Relaxed structures: MnFe3Ni3

The amount of Pt in MnFe3Ni3 was varied, by putting it in place of one Ni atom (site 1 of 3) in cells of 28 and 14 atoms. In each cell the atoms and the lattice relaxed.

Pt substituting for Ni (site 1 of 3) in MnFe3Ni3 (R3m), 8.33% Pt, spin-polarized, relaxed in r2SCAN:
{"group": "R3m", "cell": {"a": 5.132, "c": 43.759}, "sites": [["Fe", "3a", 0, 0, 0.1456], ["Fe", "3a", 0, 0, 0.4289], ["Fe", "3a", 0, 0, 0.997], ["Fe", "9b", 0.0051, 0.5025, 0.1449], ["Fe", "9b", 0.1668, 0.3336, 0.3302], ["Fe", "9b", 0.1671, 0.3343, 0.7627], ["Mn", "3a", 0, 0, 0.713], ["Mn", "9b", 0.0002, 0.5001, 0.7128], ["Ni", "3a", 0, 0, 0.2846], ["Ni", "3a", 0, 0, 0.572], ["Ni", "9b", 0.0023, 0.5011, 0.8588], ["Ni", "9b", 0.1679, 0.3358, 0.6178], ["Ni", "9b", 0.1703, 0.3406, 0.906], ["Pt", "3a", 0, 0, 0.8591]]}

Pt substituting for Ni (site 1 of 3) in MnFe3Ni3 (R3m), 8.33% Pt, spin-polarized, relaxed in PBEsol (doubtful):
{"group": "R3m", "cell": {"a": 4.923, "c": 42.432}, "sites": [["Fe", "3a", 0, 0, 0.5006], ["Fe", "3a", 0, 0, 0.6428], ["Fe", "3a", 0, 0, 0.9264], ["Fe", "9b", 0.0052, 0.5026, 0.6412], ["Fe", "9b", 0.1669, 0.3337, 0.834], ["Fe", "9b", 0.1676, 0.3352, 0.2602], ["Mn", "3a", 0, 0, 0.2146], ["Mn", "9b", 0.0014, 0.5007, 0.2142], ["Ni", "3a", 0, 0, 0.0724], ["Ni", "3a", 0, 0, 0.787], ["Ni", "9b", 0.0003, 0.5001, 0.7868], ["Ni", "9b", 0.1669, 0.3338, 0.6903], ["Ni", "9b", 0.1686, 0.3372, 0.4063], ["Pt", "3a", 0, 0, 0.3571]]}

Pt substituting for Ni (site 1 of 3) in MnFe3Ni3 (R3m), 16.7% Pt, spin-polarized, relaxed in r2SCAN:
14
Lattice="2.5981 0 0 1.299 -2.25 0 1.299 0.75 -29.1999" pbc="T T T"
Fe 2.598 -1.5 -28.939
Ni 3.897 -0.75 -26.959
Ni 2.598 0 -24.986
Ni 2.598 -1.5 -23.013
Fe 3.897 -0.75 -21.041
Fe 2.598 0 -18.91
Mn 2.598 -1.5 -16.736
Fe 1.299 -0.75 -14.582
Ni 2.598 0 -12.595
Ni 2.598 -1.5 -10.636
Pt 1.299 -0.75 -8.426
Fe 2.598 0 -6.216
Fe 2.598 -1.5 -4.065
Mn 1.299 -0.75 -1.893

Pt substituting for Ni (site 1 of 3) in MnFe3Ni3 (R3m), 16.7% Pt, spin-polarized, relaxed in PBEsol (doubtful):
14
Lattice="2.4981 0 0 1.2491 -2.1634 0 1.2491 0.7211 -28.3985" pbc="T T T"
Fe 2.498 -1.442 -28.304
Ni 3.747 -0.721 -26.318
Ni 2.498 0 -24.321
Ni 2.498 -1.442 -22.317
Fe 3.747 -0.721 -20.334
Fe 2.498 0 -18.259
Mn 2.498 -1.442 -16.328
Fe 3.747 -0.721 -14.344
Ni 2.498 0 -12.358
Ni 2.498 -1.442 -10.37
Pt 1.249 -0.721 -8.129
Fe 2.498 0 -5.896
Fe 2.498 -1.442 -3.819
Mn 1.249 -0.721 -1.892
